Relaxed structures: WP

The outermost plane of P on both faces of a (11-20) film of WP was replaced by C, N or Sb. The film has 12 atoms in its cell. They relaxed, at the in-plane lattice that an earlier step gave it.

A (11-20) film of WP, about 10 Å thick, relaxed in PBEsol (Quantum ESPRESSO):
12
Lattice="5.5594 0 0 0 3.1928 0 0 0 21.0312" pbc="T T F"
P 0.806 1.596 6.278
W 2.607 0 6.803
W 0.078 0 8.072
P 3.784 1.596 8.091
W 2.856 0 9.737
P 0.987 1.596 9.683
W 0.077 0 11.294
P 3.766 1.596 11.348
P 1.005 1.596 12.941
W 2.858 0 12.959
W 5.387 0 14.228
P 3.586 1.596 14.754

A (11-20) film of WP, about 10 Å thick, with C for the outermost P, relaxed in PBEsol (Quantum ESPRESSO):
12
Lattice="5.5594 0 0 0 3.1928 0 0 0 21.4698" pbc="T T F"
W 2.394 0 7.026
C 1.099 1.596 7.15
P 3.791 1.596 8.232
W 0.091 0 8.284
W 2.804 0 9.883
P 0.939 1.596 9.975
P 3.718 1.596 11.494
W 0.024 0 11.587
W 2.871 0 13.185
P 1.011 1.596 13.238
C 3.879 1.596 14.32
W 5.174 0 14.443

A (11-20) film of WP, about 10 Å thick, with N for the outermost P, relaxed in PBEsol (Quantum ESPRESSO):
12
Lattice="5.5594 0 0 0 3.1928 0 0 0 21.4698" pbc="T T F"
W 2.381 0 7.074
N 1.091 1.596 7.114
P 3.82 1.596 8.211
W 0.131 0 8.287
W 2.783 0 9.863
P 0.913 1.596 9.996
P 3.693 1.596 11.474
W 0.004 0 11.607
W 2.911 0 13.182
P 1.04 1.596 13.259
W 5.16 0 14.395
N 3.87 1.596 14.356

A (11-20) film of WP, about 10 Å thick, with Sb for the outermost P, relaxed in PBEsol (Quantum ESPRESSO):
12
Lattice="5.5594 0 0 0 3.1928 0 0 0 21.4698" pbc="T T F"
Sb 0.564 1.596 5.904
W 2.608 0 7.061
W 0.14 0 8.266
P 3.842 1.596 8.303
P 1.044 1.596 9.877
W 2.92 0 9.981
W 0.14 0 11.489
P 3.824 1.596 11.593
W 2.92 0 13.204
P 1.062 1.596 13.166
W 5.388 0 14.409
Sb 3.344 1.596 15.565
